Relaxed structures: CrSb2

Films of CrSb2 with (001) faces were cut to different thicknesses. Each has the bulk's composition, and bare surfaces. The in-plane lattice was held at the bulk's, and all atoms relaxed.

The (001) surface of CrSb2 (Pnnm), 7.9 Å film, spin-polarized, relaxed in PBEsol (VASP):
15
Lattice="6.0324 0 0 0 6.7623 0 0 0 19.2845" pbc="T T F"
Sb 4.095 0.94 6.489
Cr 3.016 3.381 6.542
Sb 1.937 5.823 6.489
Cr 0 0 8.034
Sb 1.033 2.422 7.978
Sb 5 4.34 7.978
Sb 4.083 0.963 9.642
Cr 3.016 3.381 9.642
Sb 1.949 5.8 9.642
Cr 0 0 11.251
Sb 1.033 2.422 11.306
Sb 5 4.34 11.306
Cr 3.016 3.381 12.743
Sb 4.095 0.94 12.796
Sb 1.937 5.823 12.796
